Relaxed structures: HfO2

Films of HfO2 with (110) faces were cut to different thicknesses. Each has the bulk's composition, and bare surfaces. The in-plane lattice was held at the bulk's, and all atoms relaxed.

The (110) surface of HfO2 (I41/amd), 4.2 Å film, relaxed in PBEsol (VASP):
9
Lattice="5.6182 0 0 -2.8091 5.2313 0 0 0 15.809" pbc="T T F"
O 1.543 0.662 6.451
O 1.266 4.569 6.451
Hf 1.405 2.616 6.634
Hf 2.809 0 7.905
O 2.809 2.362 7.905
O 0 2.87 7.905
Hf -1.405 2.616 9.175
O 4.075 0.662 9.358
O -1.266 4.569 9.358

The (110) surface of HfO2 (I41/amd), 5.6 Å film, relaxed in PBEsol (VASP):
12
Lattice="5.6182 0 0 -2.8091 5.2313 0 0 0 17.2135" pbc="T T F"
O 1.513 0.732 6.325
O 1.296 4.499 6.325
Hf 1.405 2.616 6.856
Hf 2.809 0 7.631
O 2.853 2.177 8.048
O -0.044 3.055 8.048
O 4.17 0.439 9.166
O -1.361 4.792 9.166
Hf -1.405 2.616 9.582
Hf 0 0 10.358
O -0.109 1.884 10.888
O 2.918 3.348 10.888

The (110) surface of HfO2 (I41/amd), 7.0 Å film, relaxed in PBEsol (VASP):
15
Lattice="5.6182 0 0 -2.8091 5.2313 0 0 0 18.618" pbc="T T F"
O 1.504 0.665 6.398
O 1.305 4.566 6.398
Hf 1.405 2.616 6.702
Hf 2.809 0 7.77
O 2.844 2.198 7.9
O -0.035 3.033 7.9
O 4.214 0.516 9.309
Hf -1.405 2.616 9.309
O -1.405 4.716 9.309
O -0.035 2.198 10.718
O 2.844 3.033 10.718
Hf 0 0 10.848
Hf 1.405 2.616 11.916
O 1.305 0.665 12.22
O 1.504 4.566 12.22
